Relaxed structures: Mg2AlBiO6

Biaxial strain was applied to Mg2AlBiO6 in the (0001) plane. Positive strain is tensile. The atoms and the rest of the lattice relaxed, so that the only stress is the imposed one.

Mg2AlBiO6 (R3), relaxed in HSE06 (VASP):
{"group": "R3", "cell": {"a": 5.146, "c": 13.748}, "sites": [["Al", "3a", 0, 0, 0.498], ["Bi", "3a", 0, 0, 0.9989], ["Mg", "3a", 0, 0, 0.2869], ["Mg", "3a", 0, 0, 0.7905], ["O", "9b", 0.0352, 0.6934, 0.5619], ["O", "9b", 0.0476, 0.3749, 0.0676]]}

Mg2AlBiO6 (R3), -0.8% biaxial strain in the (0001) plane, relaxed in HSE06 (VASP):
{"group": "R3", "cell": {"a": 5.105, "c": 13.825}, "sites": [["Al", "3a", 0, 0, 0.5024], ["Bi", "3a", 0, 0, 0.0014], ["Mg", "3a", 0, 0, 0.2085], ["Mg", "3a", 0, 0, 0.7127], ["O", "9b", 0.0048, 0.2915, 0.5992], ["O", "9b", 0.0083, 0.6406, 0.7716]]}

Mg2AlBiO6 (R3), -0.8% biaxial strain in the (0001) plane, relaxed in PBEsol (VASP):
{"group": "R3", "cell": {"a": 5.134, "c": 13.864}, "sites": [["Al", "3a", 0, 0, 0.498], ["Bi", "3a", 0, 0, 0.9998], ["Mg", "3a", 0, 0, 0.287], ["Mg", "3a", 0, 0, 0.7923], ["O", "9b", 0.0003, 0.2863, 0.401], ["O", "9b", 0.032, 0.6906, 0.5609]]}

Mg2AlBiO6 (R3), -0.8% biaxial strain in the (0001) plane, relaxed in r2SCAN (VASP):
{"group": "R3", "cell": {"a": 5.115, "c": 13.853}, "sites": [["Al", "3a", 0, 0, 0.5024], ["Bi", "3a", 0, 0, 0.0006], ["Mg", "3a", 0, 0, 0.2074], ["Mg", "3a", 0, 0, 0.7125], ["O", "9b", 0.0074, 0.6426, 0.7724], ["O", "9b", 0.0461, 0.3792, 0.2657]]}

Mg2AlBiO6 (R3), +0.8% biaxial strain in the (0001) plane, relaxed in HSE06 (VASP):
{"group": "R3", "cell": {"a": 5.187, "c": 13.676}, "sites": [["Al", "3a", 0, 0, 0.5017], ["Bi", "3a", 0, 0, 0.0008], ["Mg", "3a", 0, 0, 0.2105], ["Mg", "3a", 0, 0, 0.7134], ["O", "9b", 0.0074, 0.2921, 0.599], ["O", "9b", 0.0087, 0.6392, 0.7713]]}

Mg2AlBiO6 (R3), +0.8% biaxial strain in the (0001) plane, relaxed in PBEsol (VASP):
{"group": "R3", "cell": {"a": 5.216, "c": 13.709}, "sites": [["Al", "3a", 0, 0, 0.4988], ["Bi", "3a", 0, 0, 0.0004], ["Mg", "3a", 0, 0, 0.2863], ["Mg", "3a", 0, 0, 0.7902], ["O", "9b", 0.0338, 0.692, 0.5611], ["O", "9b", 0.0491, 0.38, 0.0679]]}

Mg2AlBiO6 (R3), +0.8% biaxial strain in the (0001) plane, relaxed in r2SCAN (VASP):
{"group": "R3", "cell": {"a": 5.198, "c": 13.708}, "sites": [["Al", "3a", 0, 0, 0.5017], ["Bi", "3a", 0, 0, 0], ["Mg", "3a", 0, 0, 0.2094], ["Mg", "3a", 0, 0, 0.7132], ["O", "9b", 0.0025, 0.2878, 0.5989], ["O", "9b", 0.0077, 0.6412, 0.7722]]}

Mg2AlBiO6 (R3), +1.6% biaxial strain in the (0001) plane, relaxed in HSE06 (VASP):
{"group": "R3", "cell": {"a": 5.228, "c": 13.606}, "sites": [["Al", "3a", 0, 0, 0.4987], ["Bi", "3a", 0, 0, 0.9994], ["Mg", "3a", 0, 0, 0.2863], ["Mg", "3a", 0, 0, 0.7885], ["O", "9b", 0.0371, 0.6949, 0.5621], ["O", "9b", 0.0496, 0.3742, 0.0678]]}

Mg2AlBiO6 (R3), +1.6% biaxial strain in the (0001) plane, relaxed in PBEsol (VASP):
{"group": "R3", "cell": {"a": 5.258, "c": 13.636}, "sites": [["Al", "3a", 0, 0, 0.4991], ["Bi", "3a", 0, 0, 0.0006], ["Mg", "3a", 0, 0, 0.286], ["Mg", "3a", 0, 0, 0.7892], ["O", "9b", 0.0346, 0.6927, 0.5612], ["O", "9b", 0.0501, 0.3797, 0.068]]}

Mg2AlBiO6 (R3), +1.6% biaxial strain in the (0001) plane, relaxed in r2SCAN (VASP):
{"group": "R3", "cell": {"a": 5.239, "c": 13.636}, "sites": [["Al", "3a", 0, 0, 0.5013], ["Bi", "3a", 0, 0, 0.9997], ["Mg", "3a", 0, 0, 0.2104], ["Mg", "3a", 0, 0, 0.7135], ["O", "9b", 0.0038, 0.288, 0.5988], ["O", "9b", 0.0079, 0.6404, 0.772]]}

Mg2AlBiO6 (R3), +1.6% biaxial strain in the (0001) plane, other dimensions held, relaxed in HSE06 (VASP):
{"group": "R3", "cell": {"a": 5.228, "c": 13.748}, "sites": [["Al", "3a", 0, 0, 0.4986], ["Bi", "3a", 0, 0, 0.999], ["Mg", "3a", 0, 0, 0.2868], ["Mg", "3a", 0, 0, 0.7892], ["O", "9b", 0.0373, 0.6951, 0.5621], ["O", "9b", 0.0495, 0.3737, 0.0677]]}

Mg2AlBiO6 (R3), +1.6% biaxial strain in the (0001) plane, other dimensions held, relaxed in PBEsol (VASP):
{"group": "R3", "cell": {"a": 5.258, "c": 13.786}, "sites": [["Al", "3a", 0, 0, 0.4988], ["Bi", "3a", 0, 0, 0.0002], ["Mg", "3a", 0, 0, 0.2864], ["Mg", "3a", 0, 0, 0.79], ["O", "9b", 0.0347, 0.6929, 0.5611], ["O", "9b", 0.05, 0.3793, 0.068]]}

Mg2AlBiO6 (R3), +1.6% biaxial strain in the (0001) plane, other dimensions held, relaxed in r2SCAN (VASP):
{"group": "R3", "cell": {"a": 5.239, "c": 13.778}, "sites": [["Al", "3a", 0, 0, 0.5015], ["Bi", "3a", 0, 0, 0.0002], ["Mg", "3a", 0, 0, 0.2097], ["Mg", "3a", 0, 0, 0.7131], ["O", "9b", 0.004, 0.2884, 0.5988], ["O", "9b", 0.0078, 0.6403, 0.7721]]}
